Relaxed structures: NbAsP

A uniaxial stress strained NbAsP along [010]. Positive strain is tensile. Indices refer to the conventional cell of the ordered crystal (Cm). The atoms and the rest of the lattice relaxed, so that the only stress is the imposed one.

NbAsP (Cm), -0.75% uniaxial strain along [010], relaxed in PBEsol (VASP):
{"group": "Cm", "cell": {"a": 9.107, "b": 3.282, "c": 13.419, "beta": 97.09}, "sites": [["As", "2a", 0.1232, 0.5, 0.7652], ["As", "2a", 0.3486, 0, 0.9523], ["As", "2a", 0.3507, 0.5, 0.4405], ["As", "2a", 0.3787, 0.5, 0.7355], ["Nb", "2a", 0.0588, 0, 0.9081], ["Nb", "2a", 0.0611, 0.5, 0.3951], ["Nb", "2a", 0.4406, 0.5, 0.1062], ["Nb", "2a", 0.4434, 0, 0.5935], ["P", "2a", 0.1322, 0, 0.2629], ["P", "2a", 0.1455, 0.5, 0.0573], ["P", "2a", 0.1478, 0, 0.5457], ["P", "2a", 0.3693, 0, 0.2377]]}

NbAsP (Cm), -1.5% uniaxial strain along [010], relaxed in PBEsol (VASP):
{"group": "Cm", "cell": {"a": 9.116, "b": 3.257, "c": 13.452, "beta": 97.16}, "sites": [["As", "2a", 0.1234, 0.5, 0.7651], ["As", "2a", 0.3483, 0, 0.9523], ["As", "2a", 0.3503, 0.5, 0.4407], ["As", "2a", 0.3786, 0.5, 0.7356], ["Nb", "2a", 0.0587, 0, 0.9079], ["Nb", "2a", 0.0609, 0.5, 0.395], ["Nb", "2a", 0.4408, 0.5, 0.1063], ["Nb", "2a", 0.4436, 0, 0.5936], ["P", "2a", 0.1321, 0, 0.2627], ["P", "2a", 0.1458, 0.5, 0.0572], ["P", "2a", 0.148, 0, 0.5456], ["P", "2a", 0.3694, 0, 0.2378]]}

NbAsP (Cm), -2.25% uniaxial strain along [010], relaxed in PBEsol (VASP):
{"group": "Cm", "cell": {"a": 9.126, "b": 3.233, "c": 13.484, "beta": 97.23}, "sites": [["As", "2a", 0.1235, 0.5, 0.7651], ["As", "2a", 0.3478, 0, 0.9524], ["As", "2a", 0.3499, 0.5, 0.4409], ["As", "2a", 0.3785, 0.5, 0.7357], ["Nb", "2a", 0.0585, 0, 0.9078], ["Nb", "2a", 0.0608, 0.5, 0.395], ["Nb", "2a", 0.441, 0.5, 0.1063], ["Nb", "2a", 0.4439, 0, 0.5938], ["P", "2a", 0.1322, 0, 0.2626], ["P", "2a", 0.1461, 0.5, 0.057], ["P", "2a", 0.1483, 0, 0.5455], ["P", "2a", 0.3694, 0, 0.2379]]}

NbAsP (Cm), -2.25% uniaxial strain along [010], other dimensions held, relaxed in PBEsol (VASP):
{"group": "Cm", "cell": {"a": 9.099, "b": 3.233, "c": 13.387, "beta": 97.03}, "sites": [["As", "2a", 0.1235, 0.5, 0.7648], ["As", "2a", 0.3478, 0, 0.9519], ["As", "2a", 0.3497, 0.5, 0.4403], ["As", "2a", 0.3785, 0.5, 0.7359], ["Nb", "2a", 0.0588, 0, 0.9079], ["Nb", "2a", 0.0609, 0.5, 0.3951], ["Nb", "2a", 0.4408, 0.5, 0.1063], ["Nb", "2a", 0.4435, 0, 0.5937], ["P", "2a", 0.1322, 0, 0.2625], ["P", "2a", 0.1464, 0.5, 0.0575], ["P", "2a", 0.1485, 0, 0.5461], ["P", "2a", 0.3693, 0, 0.2381]]}
